Relaxed structures: TiPtGe

In TiPtGe, one Pt atom in 8 was replaced by Co, Cu or Au. All runs used one cell of 24 atoms, in which the atoms and the lattice relaxed.

Cu substituting for Pt in TiPtGe (F-43m), 1 in 8, spin-polarized, relaxed in PBE (VASP):
{"group": "F-43m", "cell": {"a": 11.935}, "sites": [["Cu", "4d", 0.25, 0.25, 0.75], ["Ge", "16e", 0.1252, 0.1252, 0.3748], ["Ge", "16e", 0.1281, 0.1281, 0.8719], ["Pt", "4c", 0.25, 0.25, 0.25], ["Pt", "24f", 0, 0, 0.25], ["Ti", "16e", 0.1251, 0.1251, 0.1251], ["Ti", "16e", 0.1264, 0.1264, 0.6264]]}

Au substituting for Pt in TiPtGe (F-43m), 1 in 8, relaxed in PBE (VASP):
{"group": "F-43m", "cell": {"a": 12.01}, "sites": [["Au", "4d", 0.25, 0.25, 0.75], ["Ge", "16e", 0.1229, 0.1229, 0.8771], ["Ge", "16e", 0.1255, 0.1255, 0.3745], ["Pt", "4c", 0.25, 0.25, 0.25], ["Pt", "24f", 0, 0, 0.2506], ["Ti", "16e", 0.1229, 0.1229, 0.6229], ["Ti", "16e", 0.1252, 0.1252, 0.1252]]}
